Relaxed structures: ScInSiGeO7

One point defect at a time was put into ScInSiGeO7: O vacancy (site 6 of 7); O interstitial; Li interstitial. The perfect cell has 33 atoms. Its lattice was held, and the atoms relaxed.

A neutral O vacancy (site 6 of 7) in ScInSiGeO7 (P1), 33-atom cell, relaxed in PBE:
32
Lattice="-5.6001 -0.0192 -4.7265 -4.4046 -4.368 4.7506 -4.4012 4.3987 4.7824" pbc="T T T"
Ge -4.633 0.055 -2.731
O -6.233 0.47 -2.22
Si -7.786 0.135 -1.844
O -3.654 -0.054 -1.27
O -7.889 -1.309 -1.016
O -8.198 1.399 -0.871
Sc -6.682 -2.689 -0.164
In -9.979 -1.75 0.022
In -6.813 2.779 0.556
O -5.123 1.444 0.806
O -8.491 -2.989 0.959
O -5.415 -1.48 0.973
O -8.965 2.949 1.153
O -9.645 -0.033 1.441
O -3.001 0.003 1.448
Ge -5.53 0.063 1.854
O -7.219 0.632 2.08
Si -8.639 0.095 2.751
O -4.929 -0.043 3.517
O -8.435 -1.288 3.552
O -11.53 -0.075 3.646
O -5.685 -3.159 3.666
O -9.129 1.324 3.776
O -5.738 2.904 3.819
Sc -7.638 -2.71 4.665
Sc -4.467 1.587 4.808
In -7.75 2.65 4.866
O -6.302 -1.585 5.789
O -6.379 1.36 5.854
Ge -6.668 -0.15 6.76
O -8.438 -0.202 6.905
Si -9.945 -0.166 7.553

A neutral O interstitial in ScInSiGeO7 (P1), 33-atom cell, relaxed in PBE:
34
Lattice="-5.6001 -0.0192 -4.7265 -4.4046 -4.368 4.7506 -4.4012 4.3987 4.7824" pbc="T T T"
Ge -4.41 0.118 -2.845
O -6.118 0.685 -2.697
Si -7.592 0.355 -2.117
O -8.373 -2.068 -1.351
O -7.312 -1.052 -1.202
O -3.879 0.004 -1.176
O -8.06 1.487 -1.034
Sc -6.657 -2.73 -0.059
In -10.067 -1.752 0.136
In -6.668 2.695 0.097
O -5.316 -1.498 1.037
O -5.237 1.455 1.004
O -8.765 3.014 1.01
O -8.384 -2.728 1.108
O -9.649 0.038 1.421
O -2.99 0.094 1.366
Ge -5.538 -0.015 1.971
O -7.242 0.177 2.345
Si -8.783 0.033 2.835
O -11.452 -0.025 3.56
O -4.773 0.015 3.559
O -5.84 -3.035 3.75
O -8.992 -1.325 3.749
O -9.112 1.359 3.771
O -5.72 3.024 3.767
Sc -7.771 -2.671 4.701
Sc -4.421 1.673 4.758
In -7.755 2.694 4.807
O -6.315 1.435 5.7
O -6.467 -1.432 5.751
O -10.81 0.015 6.227
Ge -6.672 0.036 6.726
O -8.377 0.082 7.101
Si -9.906 0.025 7.621

A neutral Li interstitial in ScInSiGeO7 (P1), 33-atom cell, relaxed in PBE:
34
Lattice="-5.6001 -0.0192 -4.7265 -4.4046 -4.368 4.7506 -4.4012 4.3987 4.7824" pbc="T T T"
Ge -4.627 0.049 -2.671
O -6.236 0.572 -2.089
Si -7.784 0.05 -1.807
O -3.772 0.014 -1.136
O -7.848 -1.384 -0.984
O -8.359 1.298 -0.898
Sc -6.638 -2.86 0.048
In -6.982 2.489 0.516
O -8.611 -2.959 1.013
O -5.403 -1.479 1.037
O -5.041 1.541 1.051
O -9.068 2.931 1.235
O -9.676 -0.053 1.488
O -2.955 -0.048 1.474
Ge -5.515 0.06 1.901
O -7.236 0.599 2.062
Li -10.346 -1.831 2.695
Si -8.648 0.117 2.779
O -8.546 -1.318 3.544
O -11.426 -0.166 3.649
O -5.066 -0.054 3.6
O -5.746 -3.099 3.848
O -9.102 1.321 3.82
O -5.773 2.958 3.786
In -4.324 -1.711 4.64
Sc -7.648 -2.669 4.783
Sc -4.565 1.614 4.818
In -7.776 2.683 4.869
O -6.396 1.402 5.849
O -6.303 -1.553 5.935
O -10.807 0.049 6.298
Ge -6.669 -0.053 6.816
O -8.371 0.02 7.185
Si -9.91 -0.027 7.68
